Ag2BiSn (P-6m2)

This crystal was built from Ag2InSn (P-6m2; itself made from Ag3Sn by substitution) by replacing In by Bi.

How was it computed?
We optimised the atoms and lattice with plane-wave PBE in VASP, keeping the symmetry. For comparison we relaxed it with the machine-learned potential PET-MAD-S 1.6 and LDA (our DFT code).

Computing times, on virtual CPUs of a shared Intel Xeon (Granite Rapids) server
Method | k-points | One run
PBE (VASP) | 14×14×4 | not given
LDA (our DFT code) | 14×14×4 | 17 s on 1 CPU
r2SCAN (our DFT code) | 14×14×4 | 2.6 min on 1 CPU
PET-MAD-S 1.6 | n/a | under 1 s on 1 CPU
One run is the wall time to compute the 4-atom cell from scratch, at fixed geometry with those k-points, plus any analysis of its bands, orbitals and charges, which differs between methods.

A machine-learned potential finds that this structure, once disturbed, distorts and gains at least 78 meV per atom. The density of states is a broadened average over interpolated bands, and can be 20% or more from the value at the Fermi level itself. The Fermi velocity is from interpolated bands, which at times puts it 10 to 20% too low.

What does the calculation predict?
Property | PBE | PET-MAD-S 1.6 | LDA
Formation energy (eV/atom) | 0.132 | 0.202 | 0.166
Volume per atom (Å³) | 24.23 | 23.58 | 22.04
Bulk modulus (GPa) | n/a | 64 | n/a
Density of states at E_F (states/eV per atom) | 0.39 | n/a | 0.38
Mean Fermi velocity (10⁵ m/s) | 10.3 | n/a | 10.5

It has no band gap in PBE.

What is known of its stability?
At 0 K, PET-MAD-S 1.6 finds it unstable, with imaginary vibration in a supercell of 64 atoms (down to 48i cm⁻¹). In PBE it is unstable against its elements.

Where are the atoms?
The crystal is hexagonal (P-6m2). Its primitive cell in extended XYZ format, in Å:
4
Lattice="0 1.7226 -2.9836 0 1.7226 2.9836 9.4275 0 0" pbc="T T T"
Ag 2.251 1.723 -0.995
Ag 7.176 1.723 -0.995
Bi 4.714 0 0
Sn 0 0 0